Relaxed structures: ZnCd2HgS4

In ZnCd2HgS4, every Cd atom was replaced by Be, Mg or Pb. Each began in the structure of ZnCd2HgS4, and the atoms and the lattice relaxed within its symmetry.

ZnCd2HgS4 (P-42m), relaxed in PBEsol+U (VASP):
{"group": "P-42m", "cell": {"a": 5.702, "c": 5.698}, "sites": [["Cd", "2f", 0, 0.5, 0.5], ["Hg", "1a", 0, 0, 0], ["S", "4n", 0.2678, 0.2678, 0.7644], ["Zn", "1d", 0.5, 0.5, 0]]}

ZnCd2HgS4 (P-42m), relaxed in r2SCANh (VASP):
{"group": "P-42m", "cell": {"a": 5.765, "c": 5.752}, "sites": [["Cd", "2f", 0, 0.5, 0.5], ["Hg", "1a", 0, 0, 0], ["S", "4n", 0.2651, 0.2651, 0.7621], ["Zn", "1d", 0.5, 0.5, 0]]}

ZnCd2HgS4 (P-42m), relaxed in LDA (SIESTA):
{"group": "P-42m", "cell": {"a": 5.688, "c": 5.652}, "sites": [["Cd", "2f", 0, 0.5, 0.5], ["Hg", "1a", 0, 0, 0], ["S", "4n", 0.2646, 0.2646, 0.7603], ["Zn", "1d", 0.5, 0.5, 0]]}

Be2ZnHgS4 (P-42m), relaxed in PBEsol (our DFT code):
{"group": "P-42m", "cell": {"a": 5.164, "c": 5.35}, "sites": [["Be", "2f", 0, 0.5, 0.5], ["Hg", "1a", 0, 0, 0], ["S", "4n", 0.2627, 0.2627, 0.7083], ["Zn", "1d", 0.5, 0.5, 0]]}

Be2ZnHgS4 (P-42m), relaxed in PBEsol+U (VASP):
{"group": "P-42m", "cell": {"a": 5.153, "c": 5.326}, "sites": [["Be", "2f", 0, 0.5, 0.5], ["Hg", "1a", 0, 0, 0], ["S", "4n", 0.2653, 0.2653, 0.7105], ["Zn", "1d", 0.5, 0.5, 0]]}

Be2ZnHgS4 (P-42m), relaxed in r2SCANh (VASP):
{"group": "P-42m", "cell": {"a": 5.194, "c": 5.394}, "sites": [["Be", "2f", 0, 0.5, 0.5], ["Hg", "1a", 0, 0, 0], ["S", "4n", 0.2625, 0.2625, 0.7088], ["Zn", "1d", 0.5, 0.5, 0]]}

Mg2ZnHgS4 (P-42m), relaxed in PBEsol (our DFT code):
{"group": "P-42m", "cell": {"a": 5.659, "c": 5.567}, "sites": [["Hg", "1a", 0, 0, 0], ["Mg", "2f", 0, 0.5, 0.5], ["S", "4n", 0.2651, 0.2651, 0.7506], ["Zn", "1d", 0.5, 0.5, 0]]}

Mg2ZnHgS4 (P-42m), relaxed in r2SCAN (our DFT code):
{"group": "P-42m", "cell": {"a": 5.686, "c": 5.594}, "sites": [["Hg", "1a", 0, 0, 0], ["Mg", "2f", 0, 0.5, 0.5], ["S", "4n", 0.2653, 0.2653, 0.7484], ["Zn", "1d", 0.5, 0.5, 0]]}

Mg2ZnHgS4 (P-42m), relaxed in PBEsol+U (VASP):
{"group": "P-42m", "cell": {"a": 5.632, "c": 5.559}, "sites": [["Hg", "1a", 0, 0, 0], ["Mg", "2f", 0, 0.5, 0.5], ["S", "4n", 0.268, 0.268, 0.7526], ["Zn", "1d", 0.5, 0.5, 0]]}

Mg2ZnHgS4 (P-42m), relaxed in r2SCANh (VASP):
{"group": "P-42m", "cell": {"a": 5.673, "c": 5.588}, "sites": [["Hg", "1a", 0, 0, 0], ["Mg", "2f", 0, 0.5, 0.5], ["S", "4n", 0.265, 0.265, 0.7478], ["Zn", "1d", 0.5, 0.5, 0]]}

ZnPb2HgS4 (P-42m), unstable to distortion according to a learned potential, relaxed in PBEsol (our DFT code):
{"group": "P-42m", "cell": {"a": 5.934, "c": 6.304}, "sites": [["Hg", "1a", 0, 0, 0], ["Pb", "2f", 0, 0.5, 0.5], ["S", "4n", 0.2651, 0.2651, 0.7972], ["Zn", "1d", 0.5, 0.5, 0]]}

ZnPb2HgS4 (P-42m), unstable to distortion according to a learned potential, relaxed in r2SCAN (our DFT code):
{"group": "P-42m", "cell": {"a": 5.983, "c": 6.357}, "sites": [["Hg", "1a", 0, 0, 0], ["Pb", "2f", 0, 0.5, 0.5], ["S", "4n", 0.2658, 0.2658, 0.7968], ["Zn", "1d", 0.5, 0.5, 0]]}

ZnPb2HgS4 (P-42m), unstable to distortion according to a learned potential, relaxed in PBEsol+U (VASP):
{"group": "P-42m", "cell": {"a": 5.907, "c": 6.298}, "sites": [["Hg", "1a", 0, 0, 0], ["Pb", "2f", 0, 0.5, 0.5], ["S", "4n", 0.2679, 0.2679, 0.799], ["Zn", "1d", 0.5, 0.5, 0]]}

ZnPb2HgS4 (P-42m), unstable to distortion according to a learned potential, relaxed in r2SCANh (VASP):
{"group": "P-42m", "cell": {"a": 5.968, "c": 6.37}, "sites": [["Hg", "1a", 0, 0, 0], ["Pb", "2f", 0, 0.5, 0.5], ["S", "4n", 0.2654, 0.2654, 0.7961], ["Zn", "1d", 0.5, 0.5, 0]]}

ZnPb2HgS4 (P-42m), unstable to distortion according to a learned potential, relaxed in LDA (SIESTA):
{"group": "P-42m", "cell": {"a": 5.893, "c": 6.313}, "sites": [["Hg", "1a", 0, 0, 0], ["Pb", "2f", 0, 0.5, 0.5], ["S", "4n", 0.2645, 0.2645, 0.7974], ["Zn", "1d", 0.5, 0.5, 0]]}

ZnPb2HgS4 (P-42m), held on the lattice of ZnCd2HgS4, relaxed in HSE06 (our DFT code):
{"group": "P-42m", "cell": {"a": 5.779, "c": 5.772}, "sites": [["Hg", "1a", 0, 0, 0], ["Pb", "2f", 0, 0.5, 0.5], ["S", "4n", 0.2643, 0.2643, 0.7999], ["Zn", "1d", 0.5, 0.5, 0]]}

ZnPb2HgS4 (P-42m), held on the lattice of ZnCd2HgS4, relaxed in PBEsol (our DFT code):
{"group": "P-42m", "cell": {"a": 5.72, "c": 5.708}, "sites": [["Hg", "1a", 0, 0, 0], ["Pb", "2f", 0, 0.5, 0.5], ["S", "4n", 0.2652, 0.2652, 0.8016], ["Zn", "1d", 0.5, 0.5, 0]]}

ZnPb2HgS4 (P-42m), held on the lattice of ZnCd2HgS4, relaxed in r2SCAN (our DFT code):
{"group": "P-42m", "cell": {"a": 5.77, "c": 5.753}, "sites": [["Hg", "1a", 0, 0, 0], ["Pb", "2f", 0, 0.5, 0.5], ["S", "4n", 0.2657, 0.2657, 0.8014], ["Zn", "1d", 0.5, 0.5, 0]]}

ZnPb2HgS4 (P-42m), held on the lattice of ZnCd2HgS4, relaxed in PBEsol+U (VASP):
{"group": "P-42m", "cell": {"a": 5.702, "c": 5.697}, "sites": [["Hg", "1a", 0, 0, 0], ["Pb", "2f", 0, 0.5, 0.5], ["S", "4n", 0.2685, 0.2685, 0.8051], ["Zn", "1d", 0.5, 0.5, 0]]}

ZnPb2HgS4 (P-42m), held on the lattice of ZnCd2HgS4, relaxed in r2SCANh (VASP):
{"group": "P-42m", "cell": {"a": 5.765, "c": 5.752}, "sites": [["Hg", "1a", 0, 0, 0], ["Pb", "2f", 0, 0.5, 0.5], ["S", "4n", 0.2655, 0.2655, 0.8007], ["Zn", "1d", 0.5, 0.5, 0]]}
